Relaxed structures: MgIn2

Films of MgIn2 with (010) faces were cut to different thicknesses. Each has the bulk's composition, and bare surfaces. Indices refer to the conventional cell of the ordered crystal (C2/m). On the tetragonal axes of the simpler crystal in which Mg and In aren't told apart, (010) is of the type {001}. The in-plane lattice was held at the bulk's, and all atoms relaxed.

The (010) surface of MgIn2 (C2/m), 4.3 Å film, relaxed in PBEsol (VASP):
6
Lattice="9.7416 0.03 0 -0.0047 3.357 0 0 0 15.166" pbc="T T F"
In 1.572 1.681 6.54
Mg 4.868 1.694 6.545
In 8.165 1.706 6.54
Mg 0 0 8.621
In 3.296 0.012 8.626
In 6.441 3.375 8.626

The (010) surface of MgIn2 (C2/m), 6.5 Å film, relaxed in PBEsol (VASP):
9
Lattice="9.7416 0.03 0 -0.0047 3.357 0 0 0 17.332" pbc="T T F"
In 1.601 1.683 6.421
In 8.136 1.704 6.421
Mg 4.868 1.694 6.683
Mg 0 0 8.666
In 3.179 0.01 8.666
In 6.558 3.377 8.666
Mg 4.868 1.694 10.649
In 1.601 1.683 10.911
In 8.136 1.704 10.911

The (010) surface of MgIn2 (C2/m), 8.7 Å film, relaxed in PBEsol (VASP):
12
Lattice="9.7416 0.03 0 -0.0047 3.357 0 0 0 19.498" pbc="T T F"
In 1.65 1.683 6.463
Mg 4.868 1.694 6.549
In 8.087 1.704 6.463
Mg 0 0 8.622
In 3.273 0.01 8.68
In 6.464 3.377 8.68
In 1.595 1.683 10.818
In 8.142 1.704 10.818
Mg 4.868 1.694 10.876
Mg 0 0 12.949
In 3.218 0.011 13.035
In 6.519 3.376 13.035

The (010) surface of MgIn2 (C2/m), 10.8 Å film, relaxed in PBEsol (VASP):
15
Lattice="9.7416 0.03 0 -0.0047 3.357 0 0 0 21.6639" pbc="T T F"
In 1.655 1.683 6.327
In 8.082 1.704 6.327
Mg 4.868 1.694 6.539
Mg 0 0 8.527
In 3.219 0.01 8.641
In 6.518 3.377 8.641
In 1.583 1.684 10.832
Mg 4.868 1.694 10.832
In 8.154 1.703 10.832
In 3.219 0.01 13.023
In 6.518 3.377 13.023
Mg 0 0 13.137
Mg 4.868 1.694 15.125
In 1.655 1.683 15.337
In 8.082 1.704 15.337
